Relaxed structures: TaNbAs2

The amount of Ti in strained TaNbAs2 was varied, by putting it in place of one Ta atom in cells of 36 and 20 atoms. In each cell the atoms and the lattice normal to the strained plane relaxed.

TaNbAs2 (Imm2), under +0.5% of biaxial strain in the (001) plane ({001} on the underlying tetragonal axes), relaxed in PBEsol (VASP):
{"group": "Imm2", "cell": {"a": 3.442, "b": 3.46, "c": 11.547}, "sites": [["As", "2a", 0, 0, 0.8319], ["As", "2b", 0, 0.5, 0.082], ["Nb", "2b", 0, 0.5, 0.5009], ["Ta", "2a", 0, 0, 0.2505]]}

TaNbAs2 (Imm2), under +0.5% of biaxial strain in the (001) plane ({001} on the underlying tetragonal axes), relaxed in r2SCAN (VASP):
{"group": "Imm2", "cell": {"a": 3.442, "b": 3.46, "c": 11.753}, "sites": [["As", "2a", 0, 0, 0.8323], ["As", "2b", 0, 0.5, 0.0828], ["Nb", "2b", 0, 0.5, 0.5003], ["Ta", "2a", 0, 0, 0.2499]]}

Ti substituting for Ta in TaNbAs2 (Imm2), under +0.5% of biaxial strain in the (001) plane ({001} on the underlying tetragonal axes), 11.1% Ti, relaxed in PBEsol (VASP):
{"group": "Imm2", "cell": {"a": 10.326, "b": 10.381, "c": 11.548}, "sites": [["As", "2a", 0, 0, 0.5849], ["As", "2b", 0, 0.5, 0.835], ["As", "4c", 0.1666, 0.5, 0.0852], ["As", "4c", 0.1668, 0, 0.3348], ["As", "4d", 0, 0.1672, 0.8346], ["As", "4d", 0, 0.3346, 0.5819], ["As", "8e", 0.1661, 0.335, 0.3355], ["As", "8e", 0.1669, 0.1662, 0.0847], ["Nb", "2a", 0, 0, 0.166], ["Nb", "4c", 0.1669, 0.5, 0.6664], ["Nb", "4d", 0, 0.3328, 0.1659], ["Nb", "8e", 0.1665, 0.1675, 0.6659], ["Ta", "4c", 0.1661, 0, 0.9161], ["Ta", "4d", 0, 0.1665, 0.4162], ["Ta", "8e", 0.1671, 0.3331, 0.9162], ["Ti", "2b", 0, 0.5, 0.4153]]}

Ti substituting for Ta in TaNbAs2 (Imm2), under +0.5% of biaxial strain in the (001) plane ({001} on the underlying tetragonal axes), 11.1% Ti, relaxed in r2SCAN (VASP):
{"group": "Imm2", "cell": {"a": 10.326, "b": 10.381, "c": 11.743}, "sites": [["As", "2a", 0, 0, 0.5841], ["As", "2b", 0, 0.5, 0.8346], ["As", "4c", 0.1665, 0.5, 0.0844], ["As", "4c", 0.1669, 0, 0.3345], ["As", "4d", 0, 0.167, 0.8343], ["As", "4d", 0, 0.3343, 0.5815], ["As", "8e", 0.1664, 0.3346, 0.335], ["As", "8e", 0.1669, 0.1662, 0.0839], ["Nb", "2a", 0, 0, 0.1667], ["Nb", "4c", 0.167, 0.5, 0.6669], ["Nb", "4d", 0, 0.3328, 0.1666], ["Nb", "8e", 0.1664, 0.1675, 0.6665], ["Ta", "4c", 0.1664, 0, 0.9167], ["Ta", "4d", 0, 0.1665, 0.4167], ["Ta", "8e", 0.1669, 0.3332, 0.9167], ["Ti", "2b", 0, 0.5, 0.4155]]}

Ti substituting for Ta in TaNbAs2 (Imm2), under +0.5% of biaxial strain in the (001) plane ({001} on the underlying tetragonal axes), 20% Ti, relaxed in PBEsol (VASP):
20
Lattice="6.8841 -3.4603 0 3.442 6.9207 0 -5.1631 -1.7302 5.7649" pbc="T T T"
Nb 1.725 1.718 0.009
Nb 5.163 1.73 0.004
Nb 8.601 1.742 0.009
As 0 0 0.944
As 6.887 -0.004 0.94
As 3.439 3.464 0.94
As 3.445 -0.012 0.973
As 6.881 3.473 0.973
Ta -0.008 -1.727 2.892
Ti 3.442 -1.73 2.895
Ta 0.008 1.727 2.892
Ta 3.447 1.737 2.891
Ta 6.879 1.723 2.891
As 1.732 -3.44 3.817
As -1.731 0.016 3.818
As 1.731 -0.016 3.818
As 5.153 -0.021 3.817
As 1.721 3.46 3.833
Nb 0.009 -3.463 5.763
Nb -0.009 3.463 5.763

Ti substituting for Ta in TaNbAs2 (Imm2), under +0.5% of biaxial strain in the (001) plane ({001} on the underlying tetragonal axes), 20% Ti, relaxed in r2SCAN (VASP):
20
Lattice="6.8841 -3.4603 0 3.442 6.9207 0 -5.1631 -1.7302 5.8626" pbc="T T T"
Nb 1.724 1.719 0.002
Nb 8.602 1.741 0.002
As 0 0 0.97
As 3.444 -0.009 0.995
As 6.886 -0.004 0.965
As 3.44 3.464 0.965
As 6.882 3.47 0.995
Ta -0.006 -1.728 2.934
Ti 3.442 -1.73 2.939
Ta 0.006 1.728 2.934
Ta 3.446 1.736 2.933
Ta 6.881 1.724 2.933
As 1.728 -3.444 3.887
As -1.726 0.012 3.888
As 1.726 -0.012 3.888
As 5.156 -0.016 3.887
As 1.721 3.46 3.901
Nb 0.009 -3.463 5.856
Nb 0 0 5.861
Nb -0.009 3.463 5.856
